Crystal record: CaCo2Si3 (P6/mmm)

The starting structure is that of CaPd2Al3 (P6/mmm), with Pd replaced by Co, and Al replaced by Si.

VASP relaxed the atoms and the lattice in PBE, with PBE PAW potentials (Si, Ca_pv, Co), a 520 eV cutoff, Gaussian smearing of 0.1 eV and 4×4×7 k-points along the computed cell's own vectors. The spins are collinear and spin–orbit coupling is left out, so no moment has an orbital part. An atom's moment is the part within a sphere round it, so the atoms' moments needn't add up to the cell's.

Computing times, on virtual CPUs of a shared Intel Xeon server
Method | k-points | Work | Runs | Total CPU time
PBE (VASP) | 4×4×7 | 1 cell of 18 atoms, relaxed | 5 | 62 min
A total includes any relaxation, mostly from another method's geometry, and further runs for band edges, spin states, other properties or references, whose cells and meshes can differ.

The PBE formation energy is against the pure elements, each relaxed by the same method, and has no fitted corrections. In a test on known compounds, such values lay typically 0.05 eV per atom from measured enthalpies, and over 0.18 in one case of ten. It doesn't show whether the crystal is stable against other compounds.

The crystal is hexagonal (P6/mmm). Its 18-atom cell in POSCAR format:
CaCo2Si3
1.0
8.8125 0 0
-4.4062 7.6318 0
0 0 3.7719
Si Ca Co
9 3 6
Direct
0.2981 0 0.5
0.2981 0.2981 0.5
0 0.2981 0.5
0.7019 0 0.5
0.7019 0.7019 0.5
0 0.7019 0.5
0.5 0 0
0.5 0.5 0
0 0.5 0
0.3333 0.6667 0.5
0.6667 0.3333 0.5
0 0 0
0.18 0.3599 0
0.82 0.18 0
0.6401 0.82 0
0.82 0.6401 0
0.18 0.82 0
0.3599 0.18 0

Spin moments in μB, in the same order of atoms:
PBE: 0.00 0.00 0.00 0.00 0.00 0.00 0.00 0.00 0.00 0.00 0.00 0.00 0.00 0.00 0.00 0.00 0.00 0.00

Net spin moment of the 18-atom cell: PBE gives 0.00 μB
Formation energy: PBE gives −0.456 eV/atom
Volume: PBE gives 14.09 Å³ per atom

In PBE the state given has no atom with a moment of 0.1 μB or more, and no gap or one of under 0.1 eV. Its spins started with sizes of 2.5 μB on Co. The crystal was first relaxed from a start with parallel spins, and two other patterns of signs were then tried at that geometry. Both ended with much the same moments as the first. An order that wasn't tried may lie lower. The relaxation kept the symmetry of the atoms and their starting spins. Any distortions of under 0.02 Å were then averaged out.